Relaxed structures: VPt

Hydrostatic pressure was applied to VPt. The atoms and the lattice relaxed at each pressure.

VPt (Pmma), relaxed in mBEEF (VASP):
{"group": "Pmma", "cell": {"a": 4.342, "b": 2.654, "c": 4.745}, "sites": [["Pt", "2f", 0.25, 0.5, 0.3222], ["V", "2e", 0.25, 0, 0.8307]]}

VPt (Pmma), at 2.5 GPa, relaxed in r2SCAN (VASP):
{"group": "Pmma", "cell": {"a": 4.368, "b": 2.676, "c": 4.764}, "sites": [["Pt", "2f", 0.25, 0.5, 0.3197], ["V", "2e", 0.25, 0, 0.8297]]}

VPt (Pmma), at 2.5 GPa, relaxed in PBEsol (GPAW):
{"group": "Pmma", "cell": {"a": 4.347, "b": 2.664, "c": 4.737}, "sites": [["Pt", "2f", 0.25, 0.5, 0.3209], ["V", "2e", 0.25, 0, 0.83]]}

VPt (Pmma), at 2.5 GPa, relaxed in mBEEF (VASP):
{"group": "Pmma", "cell": {"a": 4.332, "b": 2.642, "c": 4.728}, "sites": [["Pt", "2f", 0.25, 0.5, 0.3225], ["V", "2e", 0.25, 0, 0.8314]]}

VPt (Pmma), at 5 GPa, relaxed in r2SCAN (VASP):
{"group": "Pmma", "cell": {"a": 4.355, "b": 2.668, "c": 4.748}, "sites": [["Pt", "2f", 0.25, 0.5, 0.3199], ["V", "2e", 0.25, 0, 0.8298]]}

VPt (Pmma), at 5 GPa, relaxed in PBEsol (GPAW):
{"group": "Pmma", "cell": {"a": 4.334, "b": 2.656, "c": 4.722}, "sites": [["Pt", "2f", 0.25, 0.5, 0.321], ["V", "2e", 0.25, 0, 0.8302]]}

VPt (Pmma), at 5 GPa, relaxed in mBEEF (VASP):
{"group": "Pmma", "cell": {"a": 4.32, "b": 2.634, "c": 4.714}, "sites": [["Pt", "2f", 0.25, 0.5, 0.3226], ["V", "2e", 0.25, 0, 0.8315]]}

VPt (Pmma), at 10 GPa, relaxed in r2SCAN (VASP):
{"group": "Pmma", "cell": {"a": 4.331, "b": 2.655, "c": 4.718}, "sites": [["Pt", "2f", 0.25, 0.5, 0.3201], ["V", "2e", 0.25, 0, 0.8301]]}

VPt (Pmma), at 10 GPa, relaxed in PBEsol (GPAW):
{"group": "Pmma", "cell": {"a": 4.31, "b": 2.643, "c": 4.693}, "sites": [["Pt", "2f", 0.25, 0.5, 0.3212], ["V", "2e", 0.25, 0, 0.8305]]}

VPt (Pmma), at 10 GPa, relaxed in mBEEF (VASP):
{"group": "Pmma", "cell": {"a": 4.296, "b": 2.62, "c": 4.687}, "sites": [["Pt", "2f", 0.25, 0.5, 0.3228], ["V", "2e", 0.25, 0, 0.8317]]}
